Monoclinic CaAsP2 from first principles

CaAsP2 was built from CaAs3 (P-1) by replacing 66.7% of the As by P in an ordered pattern.

Method
Structure relaxed by r2SCAN in the program VASP. Relaxed separately: PBEsol (VASP) and the machine-learned potential PET-OMAD-S.

Computing times, on virtual CPUs of a shared server
Method | k-points | One run
r2SCAN (VASP) | 6×7×6 | not given
r2SCAN (GPAW) | 6×7×6 | 3.4 min on 8 CPUs
PBEsol (VASP) | 6×7×6 | not given
TPSS (VASP) | 6×7×6 | not given
PET-OMAD-S | n/a | under 1 s on 1 CPU
One run is the wall time to compute the 8-atom cell from scratch, at fixed geometry with those k-points, plus any analysis of its bands, orbitals and charges, which differs between methods.

The density of states is a broadened average over interpolated bands, and can be 20% or more from the value at the Fermi level itself. The formation energy's elemental references include orthorhombic P.

Structure
The crystal is monoclinic, C2/m (No. 12), with a = 8.813 Å, b = 7.380 Å, c = 5.695 Å, β = 112.7°. Its sites are Ca 4i (0.344, 0, 0.653); As 4i (0.003, 0, 0.219); P 8j (0.351, 0.239, 0.190).

Properties
Formation energy (eV/atom): r2SCAN gives −0.683, PBEsol gives −0.606, PET-OMAD-S gives −0.615
Volume per atom (Å³): r2SCAN gives 21.35, PBEsol gives 20.28, PET-OMAD-S gives 20.28
Bulk modulus (GPa): PET-OMAD-S gives 50
Density of states within 0.4 eV of E_F (states/eV per atom): r2SCAN gives 0.05, PBEsol gives 0.11

It has no band gap in r2SCAN, and the states at the Fermi level are mainly P p.

Stability
At 0 K, PET-OMAD-S finds no imaginary vibration in a supercell of 64 atoms. Its r2SCAN energy of mixing from CaAs3 and CaP3 in the C2/m structure is +42 meV/atom.